Relaxed structures: AuO2

The crystal structure of AuO2 was changed from Cmcm to Fd-3m or rutile. The composition was held, and the atoms and the lattice relaxed within each structure's symmetry.

AuO2 (Cmcm), relaxed in rVV10 (doubtful):
{"group": "Cmcm", "cell": {"a": 3.082, "b": 10.528, "c": 5.075}, "sites": [["Au", "4c", 0, 0.1395, 0.25], ["O", "4c", 0, 0.237, 0.75], ["O", "4c", 0, 0.4831, 0.75]]}

AuO2 (Fd-3m), unstable to distortion according to a learned potential, relaxed in rVV10:
{"group": "Fd-3m", "origin": 2, "cell": {"a": 9.32}, "sites": [["Au", "16d", 0, 0, 0.5], ["O", "32e", 0.0227, 0.0227, 0.7273]]}

AuO2 (P42/mnm), relaxed in rVV10 (doubtful):
{"group": "P4_2/mnm", "cell": {"a": 4.642, "c": 3.458}, "sites": [["Au", "2a", 0, 0, 0], ["O", "4f", 0.1888, 0.8112, 0.5]]}
